Relaxed structures: Fe

Films of Fe with (001) faces were cut to different thicknesses. Each has the bulk's composition, and bare surfaces. The in-plane lattice was held at the bulk's, and all atoms relaxed.

The (001) surface of Fe (Im-3m), 4.3 Å film, spin-polarized, relaxed in PBE:
3
Lattice="2.8317 0 0 0 2.8317 0 0 0 15.8373" pbc="T T F"
Fe 1.416 1.416 6.51
Fe 0 0 7.919
Fe 1.416 1.416 9.327

The (001) surface of Fe (Im-3m), 7.1 Å film, spin-polarized, relaxed in PBE:
5
Lattice="2.8317 0 0 0 2.8317 0 0 0 18.6745" pbc="T T F"
Fe 1.416 1.416 6.491
Fe 0 0 7.877
Fe 1.416 1.416 9.337
Fe 0 0 10.798
Fe 1.416 1.416 12.184
